Crystal record: CoNiB2 (C2/m)

The starting structure is that of NiB (Cmcm), with 1/2 of the Ni replaced by Co in one ordered arrangement.

How was it computed?
Structure relaxed by PBEsol in the program VASP. Relaxed separately: the machine-learned potential MACE-MPA-0.

Computing times, on virtual CPUs of a shared server
Method | k-points | One run
PBEsol (VASP) | 14×14×6 | 3.6 min on 2 CPUs
MACE-MPA-0 | n/a | under 1 s on 1 CPU
One run is the wall time to compute the 8-atom cell from scratch, at fixed geometry with those k-points, plus any analysis of its bands, orbitals and charges, which differs between methods.

The density of states is a broadened average over interpolated bands, and can be 20% or more from the value at the Fermi level itself. The properties listed below are for a state with no moment on Co or Ni.

What does the calculation predict?
Property | Method and value
Formation energy (eV/atom) | PBEsol gives −0.380, MACE-MPA-0 gives −0.292
Volume per atom (Å³) | PBEsol gives 7.71, MACE-MPA-0 gives 7.89
Bulk modulus (GPa) | MACE-MPA-0 gives 254
Density of states at E_F (states/eV per atom) | PBEsol gives 0.48

It has no band gap in PBEsol, and the states at the Fermi level are mainly Co d and Ni d.

What is known of its stability?
At 0 K, MACE-MPA-0 finds no imaginary vibration in a supercell of 64 atoms.

Where are the atoms?
The crystal is monoclinic, C2/m (No. 12), with a = 7.216 Å, b = 2.865 Å, c = 5.966 Å, β = 90.1°. Its sites are B 4i (0.431, 0, 0.372), 4i (0.573, 0, 0.122); Co 4i (0.859, 0, 0.127); Ni 4i (0.147, 0, 0.375).